Relaxed structures from a DFT study of B on Te's site in Bi2Te3 (R-3m)

They can include metastable forms and reference structures, such as a clean host or a free molecule. Learned potentials proposed many of the starting structures, and made any amorphous part.

A periodic cell (BBi20Te29, charge -2, atomic moments summing to 0.5 μB), relaxed in r2SCAN+rVV10:
50
Lattice="-10.9873 3.8061 0 -2.1975 6.3435 -10.4599 -2.1975 -8.8809 -10.4599" pbc="T T T"
Bi -8.742 -0.016 -18.846
Bi -13.163 0.323 -18.67
B -13.185 2.53 -17.788
Te -10.988 -1.256 -17.101
Te -6.562 -1.338 -17.1
Te -8.852 2.445 -17.072
Te -13.157 -2.473 -14.263
Te -8.756 -2.495 -14.255
Te -4.335 -2.471 -14.268
Te -6.564 1.301 -14.262
Te -13.179 5.038 -14.303
Te -8.782 5.096 -14.285
Te -10.992 1.324 -14.246
Bi -10.957 -3.786 -12.523
Bi -6.537 -3.823 -12.475
Bi -13.175 0.033 -12.49
Bi -8.809 0.007 -12.5
Bi -4.427 -0.017 -12.471
Bi -6.603 3.818 -12.539
Bi -11.011 3.879 -12.489
Bi -13.187 7.608 -12.515
Te -8.748 -5.102 -10.522
Te -4.396 -5.072 -10.492
Te -10.978 -1.251 -10.482
Te -6.572 -1.243 -10.462
Te -8.791 2.547 -10.45
Te -4.411 2.544 -10.456
Te -6.601 6.35 -10.479
Te -11.012 6.358 -10.493
Te -2.21 -1.265 -10.422
Bi -4.425 -2.598 -8.374
Bi -11.005 1.238 -8.381
Bi -6.648 1.189 -8.419
Bi -2.192 1.311 -8.409
Bi -8.811 5.122 -8.411
Bi -4.395 5.059 -8.41
Bi -1.92 -6.519 -8.196
Bi -9.063 -2.715 -8.199
Te -4.417 -0.059 -6.67
Te -11.013 3.791 -6.669
Te -6.637 3.772 -6.686
Te -2.189 -3.861 -6.609
Te -8.866 -0.079 -6.613
Te -2.217 3.827 -6.644
Te -2.18 -1.213 -3.805
Te -8.782 2.584 -3.814
Te -4.389 2.586 -3.807
Bi -6.601 1.296 -2.049
Bi -2.173 1.307 -2.039
Te -10.997 3.779 -0.066
